Relaxed structures: CrB4

In CrB4, a fraction x of the Cr atoms was replaced by Nb. Every composition used one cell of 10 atoms with 2 of these sites, and the atoms and the lattice relaxed.

CrB4 (Immm), relaxed in r2SCAN (our DFT code):
{"group": "Immm", "cell": {"a": 2.848, "b": 4.733, "c": 5.461}, "sites": [["B", "8l", 0, 0.1959, 0.3422], ["Cr", "2a", 0, 0, 0]]}

CrB4 (Immm), relaxed in AM05 (VASP):
{"group": "Immm", "cell": {"a": 2.823, "b": 4.699, "c": 5.464}, "sites": [["B", "8l", 0, 0.1959, 0.3424], ["Cr", "2a", 0, 0, 0]]}

CrB4 (Immm), relaxed in SOGGA11 (VASP):
{"group": "Immm", "cell": {"a": 2.885, "b": 4.8, "c": 5.491}, "sites": [["B", "8l", 0, 0.1949, 0.3423], ["Cr", "2a", 0, 0, 0]]}

CrB4 (Immm), relaxed in HSE06 (our DFT code):
{"group": "Immm", "cell": {"a": 2.824, "b": 4.699, "c": 5.452}, "sites": [["B", "8l", 0, 0.1963, 0.3432], ["Cr", "2a", 0, 0, 0]]}

NbCrB8 (C2/m), relaxed in PBEsol (our DFT code):
{"group": "C2/m", "cell": {"a": 5.728, "b": 5.689, "c": 5.722, "beta": 118.96}, "sites": [["B", "8j", 0.0864, 0.3469, 0.8953], ["B", "8j", 0.0986, 0.1598, 0.4087], ["Cr", "2d", 0, 0.5, 0.5], ["Nb", "2a", 0, 0, 0]]}

NbCrB8 (C2/m), relaxed in AM05 (VASP):
{"group": "C2/m", "cell": {"a": 5.717, "b": 5.688, "c": 5.712, "beta": 119.02}, "sites": [["B", "8j", 0.0867, 0.3467, 0.8956], ["B", "8j", 0.0986, 0.1596, 0.4088], ["Cr", "2d", 0, 0.5, 0.5], ["Nb", "2a", 0, 0, 0]]}

NbCrB8 (C2/m), relaxed in SOGGA11 (VASP):
{"group": "C2/m", "cell": {"a": 5.813, "b": 5.704, "c": 5.806, "beta": 118.75}, "sites": [["B", "8j", 0.0871, 0.3471, 0.897], ["B", "8j", 0.0976, 0.1595, 0.4074], ["Cr", "2d", 0, 0.5, 0.5], ["Nb", "2a", 0, 0, 0]]}

NbCrB8 (C2/m), relaxed in HSE06 (our DFT code):
{"group": "C2/m", "cell": {"a": 5.737, "b": 5.671, "c": 5.732, "beta": 118.91}, "sites": [["B", "8j", 0.0856, 0.3466, 0.8945], ["B", "8j", 0.0987, 0.1595, 0.4087], ["Cr", "2d", 0, 0.5, 0.5], ["Nb", "2a", 0, 0, 0]]}

NbB4 (C2/m), relaxed in r2SCAN (our DFT code):
{"group": "C2/m", "cell": {"a": 5.947, "b": 5.881, "c": 3.028, "beta": 120.59}, "sites": [["B", "8j", 0.1858, 0.3453, 0.1858], ["Nb", "2a", 0, 0, 0]]}

NbB4 (C2/m), relaxed in PBEsol (our DFT code):
{"group": "C2/m", "cell": {"a": 5.909, "b": 5.877, "c": 2.994, "beta": 120.41}, "sites": [["B", "8j", 0.1855, 0.3455, 0.1855], ["Nb", "2a", 0, 0, 0]]}

NbB4 (C2/m), relaxed in AM05 (VASP):
{"group": "C2/m", "cell": {"a": 5.897, "b": 5.876, "c": 2.985, "beta": 120.38}, "sites": [["B", "8j", 0.1858, 0.3452, 0.1857], ["Nb", "2a", 0, 0, 0]]}

NbB4 (C2/m), relaxed in HSE06 (our DFT code):
{"group": "C2/m", "cell": {"a": 5.922, "b": 5.864, "c": 3.003, "beta": 120.44}, "sites": [["B", "8j", 0.1853, 0.3453, 0.1852], ["Nb", "2a", 0, 0, 0]]}
